Relaxed structures: Cu4S3

In Cu4S3, every Cu atom was replaced by Ag or Au. Each began in the structure of Cu4S3, and the atoms and the lattice relaxed within its symmetry.

Ag4S3 (I41/amd), relaxed in PBEsol (VASP):
{"group": "I4_1/amd", "origin": 2, "cell": {"a": 7.214, "c": 12.62}, "sites": [["Ag", "8c", 0, 0, 0], ["Ag", "8d", 0, 0, 0.5], ["S", "4b", 0, 0.25, 0.375], ["S", "8e", 0, 0.25, 0.1171]]}

Au4S3 (I41/amd), relaxed in PBEsol (VASP):
{"group": "I4_1/amd", "origin": 2, "cell": {"a": 7.265, "c": 12.243}, "sites": [["Au", "8c", 0, 0, 0], ["Au", "8d", 0, 0, 0.5], ["S", "4b", 0, 0.25, 0.375], ["S", "8e", 0, 0.25, 0.1128]]}

Au4S3 (I41/amd), held on the lattice of Cu4S3, relaxed in r2SCAN (VASP):
{"group": "I4_1/amd", "origin": 2, "cell": {"a": 6.765, "c": 11.677}, "sites": [["Au", "8c", 0, 0, 0], ["Au", "8d", 0, 0, 0.5], ["S", "4b", 0, 0.25, 0.375], ["S", "8e", 0, 0.25, 0.116]]}

Au4S3 (I41/amd), held on the lattice of Cu4S3, relaxed in PBEsol (VASP):
{"group": "I4_1/amd", "origin": 2, "cell": {"a": 6.705, "c": 11.598}, "sites": [["Au", "8c", 0, 0, 0], ["Au", "8d", 0, 0, 0.5], ["S", "4b", 0, 0.25, 0.375], ["S", "8e", 0, 0.25, 0.1169]]}
